Crystal record: In4PAsBiSb (Pm)

This crystal was derived from In4PAsSb2 (Amm2; itself made from InAs by substitution) by replacing 50% of the Sb by Bi in an ordered pattern.

How was it computed?
r2SCAN: meta-GGA DFT (VASP), gave the structure
PBEsol: plane-wave DFT (VASP), relaxed for itself
PET-OMAD-S: machine-learned potential, relaxed for itself

Computing times, on virtual CPUs of a shared Intel Xeon server
Method | k-points | One run
r2SCAN (VASP) | 6×4×4 | 4 min on 2 CPUs
PBEsol (VASP) | 6×4×4 | 4 min on 1 CPU
SCAN0 (VASP) | 3×2×2 | 4.7 min on 8 CPUs
PET-OMAD-S | n/a | under 1 s on 1 CPU
One run is the wall time to compute the 8-atom cell from scratch, at fixed geometry with those k-points, plus any analysis of its bands, orbitals and charges, which differs between methods.

The formation energy's elemental references include orthorhombic P. A review of the runs doubts the band gap from SCAN0 (VASP), as the run may have ended in a false, metastable or unconverged electronic or spin state.

What does the calculation predict?
Formation energy (eV/atom): r2SCAN gives −0.215, PBEsol gives −0.052, PET-OMAD-S gives −0.063
Volume per atom (Å³): r2SCAN gives 31.73, PBEsol gives 31.28, PET-OMAD-S gives 31.22
Bulk modulus (GPa): r2SCAN gives 49, PBEsol gives 48, PET-OMAD-S gives 46
Shear modulus (GPa): r2SCAN gives 23, PBEsol gives 20, PET-OMAD-S gives 19

It has no band gap in r2SCAN. LAK in the program VASP has no result, as its relaxation didn't settle in 14 steps.

What is known of its stability?
At 0 K, PBEsol finds no imaginary vibration at the zone centre.

Where are the atoms?
data_In4PAsBiSb
_symmetry_space_group_name_H-M 'Pm'
_symmetry_Int_Tables_number 6
_cell_length_a 7.765
_cell_length_b 4.467
_cell_length_c 7.774
_cell_angle_alpha 90
_cell_angle_beta 109.71
_cell_angle_gamma 90
loop_
_atom_site_label
_atom_site_fract_x
_atom_site_fract_y
_atom_site_fract_z
P1 0.4998 0.5 0.4987
As1 0.9997 0.5 0.0013
In1 0.6337 0.5 0.8548
In2 0.6147 0 0.3921
In3 0.1117 0 0.8819
In4 0.1401 0.5 0.3702
Bi1 0.5005 0 0.0011
Sb1 0.9999 0 0.4998